Relaxed structures: PtAl2

In PtAl2, one Pt atom in 16 was replaced by Sb or Bi. All runs used one cell of 48 atoms, in which the atoms and the lattice relaxed.

PtAl2 (Fm-3m), relaxed in HSE03:
{"group": "Fm-3m", "cell": {"a": 5.908}, "sites": [["Al", "8c", 0.25, 0.25, 0.25], ["Pt", "4a", 0, 0, 0]]}

Sb substituting for Pt in PtAl2 (Fm-3m), 1 in 16, relaxed in r2SCAN:
{"group": "Im-3m", "cell": {"a": 11.876}, "sites": [["Al", "16f", 0.1366, 0.1366, 0.1366], ["Al", "48k", 0.1235, 0.3756, 0.3756], ["Pt", "6b", 0, 0, 0.5], ["Pt", "24h", 0, 0.2507, 0.2507], ["Sb", "2a", 0, 0, 0]]}

Sb substituting for Pt in PtAl2 (Fm-3m), 1 in 16, relaxed in PBEsol:
{"group": "Im-3m", "cell": {"a": 11.859}, "sites": [["Al", "16f", 0.1363, 0.1363, 0.1363], ["Al", "48k", 0.1234, 0.3756, 0.3756], ["Pt", "6b", 0, 0, 0.5], ["Pt", "24h", 0, 0.2507, 0.2507], ["Sb", "2a", 0, 0, 0]]}

Sb substituting for Pt in PtAl2 (Fm-3m), 1 in 16, relaxed in r2SCAN+SOC:
{"group": "Im-3m", "cell": {"a": 11.86}, "sites": [["Al", "16f", 0.1367, 0.1367, 0.1367], ["Al", "48k", 0.1234, 0.3756, 0.3756], ["Pt", "6b", 0, 0, 0.5], ["Pt", "24h", 0, 0.2507, 0.2507], ["Sb", "2a", 0, 0, 0]]}

Sb substituting for Pt in PtAl2 (Fm-3m), 1 in 16, relaxed in HSE03:
{"group": "Im-3m", "cell": {"a": 11.883}, "sites": [["Al", "16f", 0.1364, 0.1364, 0.1364], ["Al", "48k", 0.1233, 0.3757, 0.3757], ["Pt", "6b", 0, 0, 0.5], ["Pt", "24h", 0, 0.2506, 0.2506], ["Sb", "2a", 0, 0, 0]]}

Sb substituting for Pt in PtAl2 (Fm-3m), 1 in 16, relaxed in HSE06:
{"group": "Im-3m", "cell": {"a": 11.875}, "sites": [["Al", "16f", 0.1364, 0.1364, 0.1364], ["Al", "48k", 0.1233, 0.3757, 0.3757], ["Pt", "6b", 0, 0, 0.5], ["Pt", "24h", 0, 0.2506, 0.2506], ["Sb", "2a", 0, 0, 0]]}

Bi substituting for Pt in PtAl2 (Fm-3m), 1 in 16, relaxed in r2SCAN:
{"group": "Im-3m", "cell": {"a": 11.897}, "sites": [["Al", "16f", 0.1392, 0.1392, 0.1392], ["Al", "48k", 0.1233, 0.3758, 0.3758], ["Bi", "2a", 0, 0, 0], ["Pt", "6b", 0, 0, 0.5], ["Pt", "24h", 0, 0.2511, 0.2511]]}

Bi substituting for Pt in PtAl2 (Fm-3m), 1 in 16, relaxed in PBEsol:
{"group": "Im-3m", "cell": {"a": 11.88}, "sites": [["Al", "16f", 0.1389, 0.1389, 0.1389], ["Al", "48k", 0.1232, 0.3758, 0.3758], ["Bi", "2a", 0, 0, 0], ["Pt", "6b", 0, 0, 0.5], ["Pt", "24h", 0, 0.2512, 0.2512]]}

Bi substituting for Pt in PtAl2 (Fm-3m), 1 in 16, relaxed in r2SCAN+SOC:
{"group": "Im-3m", "cell": {"a": 11.881}, "sites": [["Al", "16f", 0.1395, 0.1395, 0.1395], ["Al", "48k", 0.1232, 0.3757, 0.3757], ["Bi", "2a", 0, 0, 0], ["Pt", "6b", 0, 0, 0.5], ["Pt", "24h", 0, 0.2511, 0.2511]]}

Bi substituting for Pt in PtAl2 (Fm-3m), 1 in 16, relaxed in HSE03:
{"group": "Im-3m", "cell": {"a": 11.903}, "sites": [["Al", "16f", 0.139, 0.139, 0.139], ["Al", "48k", 0.1232, 0.3758, 0.3758], ["Bi", "2a", 0, 0, 0], ["Pt", "6b", 0, 0, 0.5], ["Pt", "24h", 0, 0.2511, 0.2511]]}

Bi substituting for Pt in PtAl2 (Fm-3m), 1 in 16, relaxed in HSE06:
{"group": "Im-3m", "cell": {"a": 11.895}, "sites": [["Al", "16f", 0.139, 0.139, 0.139], ["Al", "48k", 0.1232, 0.3758, 0.3758], ["Bi", "2a", 0, 0, 0], ["Pt", "6b", 0, 0, 0.5], ["Pt", "24h", 0, 0.2511, 0.2511]]}
